Relaxed structures: MnFeTe2

A uniaxial stress strained a sheet of MnFeTe2 in its plane, at right angles to a shortest lattice vector. Positive strain is tensile. The atoms and the rest of the lattice relaxed, so that the only stress is the imposed one.

A sheet of MnFeTe2, spin-polarized, relaxed in PBEsol (VASP):
4
Lattice="0 3.5918 0 -3.5918 0 0 0 0 16.6226" pbc="T T F"
Te -1.796 0 6.5
Fe 0 0 8.311
Mn -1.796 1.796 8.311
Te 0 1.796 10.123

A sheet of MnFeTe2, -2% uniaxial strain in its plane, at right angles to a shortest lattice vector, spin-polarized, relaxed in PBEsol (VASP):
4
Lattice="0 3.6546 0 -3.5199 0 0 0 0 16.6226" pbc="T T F"
Te -1.76 0 6.498
Fe 0 0 8.335
Mn -1.76 1.827 8.286
Te 0 1.827 10.126

A sheet of MnFeTe2, -1% uniaxial strain in its plane, at right angles to a shortest lattice vector, spin-polarized, relaxed in PBEsol (VASP):
4
Lattice="0 3.6237 0 -3.5558 0 0 0 0 16.6226" pbc="T T F"
Te -1.778 0 6.499
Fe 0 0 8.323
Mn -1.778 1.812 8.299
Te 0 1.812 10.124

A sheet of MnFeTe2, +1% uniaxial strain in its plane, at right angles to a shortest lattice vector, spin-polarized, relaxed in PBEsol (VASP):
4
Lattice="0 3.5555 0 -3.6276 0 0 0 0 16.6226" pbc="T T F"
Te -1.814 0 6.499
Fe 0 0 8.299
Mn -1.814 1.778 8.325
Te 0 1.778 10.122

A sheet of MnFeTe2, +2% uniaxial strain in its plane, at right angles to a shortest lattice vector, spin-polarized, relaxed in PBEsol (VASP):
4
Lattice="0 3.5163 0 -3.6636 0 0 0 0 16.6226" pbc="T T F"
Te -1.832 0 6.498
Fe 0 0 8.286
Mn -1.832 1.758 8.339
Te 0 1.758 10.123

A sheet of MnFeTe2, +2% uniaxial strain in its plane, at right angles to a shortest lattice vector, other dimensions held, spin-polarized, relaxed in PBEsol (VASP):
4
Lattice="0 3.5917 0 -3.6636 0 0 0 0 16.6226" pbc="T T F"
Te -1.832 0 6.514
Fe 0 0 8.299
Mn -1.832 1.796 8.325
Te 0 1.796 10.107
